Relaxed structures: MgPbSSe

Biaxial strain was applied to MgPbSSe in the (11-20) plane. Positive strain is tensile. The atoms and the rest of the lattice relaxed, so that the only stress is the imposed one.

MgPbSSe (R3m), relaxed in PBE (VASP):
{"group": "R3m", "cell": {"a": 4.036, "c": 20.296}, "sites": [["Mg", "3a", 0, 0, 0.5051], ["Pb", "3a", 0, 0, 0.9982], ["S", "3a", 0, 0, 0.236], ["Se", "3a", 0, 0, 0.7607]]}

MgPbSSe (R3m), relaxed in LDA (SIESTA):
{"group": "R3m", "cell": {"a": 3.976, "c": 19.881}, "sites": [["Mg", "3a", 0, 0, 0.5046], ["Pb", "3a", 0, 0, 0.9976], ["S", "3a", 0, 0, 0.2366], ["Se", "3a", 0, 0, 0.7611]]}

MgPbSSe (R3m), -0.8% biaxial strain in the (11-20) plane, relaxed in PBE (VASP):
{"group": "Cm", "cell": {"a": 6.934, "b": 4.064, "c": 7.098, "beta": 109.0}, "sites": [["Mg", "2a", 0.4951, 0, 0.4851], ["Pb", "2a", 0.0014, 0, 0.0058], ["S", "2a", 0.263, 0.5, 0.2917], ["Se", "2a", 0.2404, 0, 0.7173]]}

MgPbSSe (R3m), -0.8% biaxial strain in the (11-20) plane, relaxed in LDA (SIESTA):
{"group": "Cm", "cell": {"a": 6.832, "b": 4.003, "c": 6.958, "beta": 109.11}, "sites": [["Mg", "2a", 0.4955, 0, 0.4862], ["Pb", "2a", 0.0021, 0, 0.0074], ["S", "2a", 0.2626, 0.5, 0.29], ["Se", "2a", 0.2398, 0, 0.7164]]}

MgPbSSe (R3m), -1.6% biaxial strain in the (11-20) plane, relaxed in PBE (VASP):
{"group": "Cm", "cell": {"a": 6.878, "b": 4.093, "c": 7.041, "beta": 109.0}, "sites": [["Mg", "2a", 0.4953, 0, 0.4855], ["Pb", "2a", 0.0011, 0, 0.0062], ["S", "2a", 0.262, 0.5, 0.2914], ["Se", "2a", 0.2415, 0, 0.7168]]}

MgPbSSe (R3m), -1.6% biaxial strain in the (11-20) plane, relaxed in LDA (SIESTA):
{"group": "Cm", "cell": {"a": 6.777, "b": 4.032, "c": 6.901, "beta": 109.11}, "sites": [["Mg", "2a", 0.4957, 0, 0.4863], ["Pb", "2a", 0.0018, 0, 0.0076], ["S", "2a", 0.2618, 0.5, 0.29], ["Se", "2a", 0.2406, 0, 0.7161]]}

MgPbSSe (R3m), -2.4% biaxial strain in the (11-20) plane, relaxed in PBE (VASP):
{"group": "Cm", "cell": {"a": 6.822, "b": 4.123, "c": 6.984, "beta": 109.0}, "sites": [["Mg", "2a", 0.4956, 0, 0.4858], ["Pb", "2a", 0.0008, 0, 0.0066], ["S", "2a", 0.2611, 0.5, 0.2912], ["Se", "2a", 0.2425, 0, 0.7165]]}

MgPbSSe (R3m), -2.4% biaxial strain in the (11-20) plane, relaxed in LDA (SIESTA):
{"group": "Cm", "cell": {"a": 6.722, "b": 4.061, "c": 6.845, "beta": 109.11}, "sites": [["Mg", "2a", 0.4959, 0, 0.4864], ["Pb", "2a", 0.0016, 0, 0.0079], ["S", "2a", 0.2611, 0.5, 0.2899], ["Se", "2a", 0.2414, 0, 0.7158]]}

MgPbSSe (R3m), -2.4% biaxial strain in the (11-20) plane, other dimensions held, relaxed in PBE (VASP):
{"group": "Cm", "cell": {"a": 6.822, "b": 4.036, "c": 6.984, "beta": 109.0}, "sites": [["Mg", "2a", 0.4955, 0, 0.4861], ["Pb", "2a", 0.0016, 0, 0.0068], ["S", "2a", 0.2625, 0.5, 0.2914], ["Se", "2a", 0.2404, 0, 0.7157]]}

MgPbSSe (R3m), -2.4% biaxial strain in the (11-20) plane, other dimensions held, relaxed in LDA (SIESTA):
{"group": "Cm", "cell": {"a": 6.722, "b": 3.977, "c": 6.845, "beta": 109.11}, "sites": [["Mg", "2a", 0.4957, 0, 0.4865], ["Pb", "2a", 0.0021, 0, 0.008], ["S", "2a", 0.2624, 0.5, 0.2903], ["Se", "2a", 0.2398, 0, 0.7153]]}
